Relaxed structures: In5AlN6

In In5AlN6, every Al atom was replaced by Sc or Ga. Each began in the structure of In5AlN6, and the atoms and the lattice relaxed within its symmetry.

In5ScN6 (R3), relaxed in PBEsol (VASP):
{"group": "R3", "cell": {"a": 6.113, "c": 16.992}, "sites": [["In", "3a", 0, 0, 0.5009], ["In", "3a", 0, 0, 0.8331], ["In", "9b", 0.0005, 0.669, 0.9998], ["N", "3a", 0, 0, 0.0438], ["N", "3a", 0, 0, 0.3735], ["N", "3a", 0, 0, 0.7058], ["N", "9b", 0.0078, 0.6676, 0.8721], ["Sc", "3a", 0, 0, 0.1672]]}

In5ScN6 (R3), held on the lattice of In5AlN6, relaxed in r2SCAN (VASP):
{"group": "R3", "cell": {"a": 6.013, "c": 16.797}, "sites": [["In", "3a", 0, 0, 0.5007], ["In", "3a", 0, 0, 0.8327], ["In", "9b", 0.0006, 0.6692, 0.9996], ["N", "3a", 0, 0, 0.0438], ["N", "3a", 0, 0, 0.3736], ["N", "3a", 0, 0, 0.7057], ["N", "9b", 0.0067, 0.6676, 0.8724], ["Sc", "3a", 0, 0, 0.1673]]}

In5ScN6 (R3), held on the lattice of In5AlN6, relaxed in PBEsol (VASP):
{"group": "R3", "cell": {"a": 5.997, "c": 16.779}, "sites": [["In", "3a", 0, 0, 0.1673], ["In", "3a", 0, 0, 0.4993], ["In", "9b", 0.0027, 0.6673, 0.6671], ["N", "3a", 0, 0, 0.2942], ["N", "3a", 0, 0, 0.6262], ["N", "3a", 0, 0, 0.9559], ["N", "9b", 0.0011, 0.6742, 0.7943], ["Sc", "3a", 0, 0, 0.8329]]}
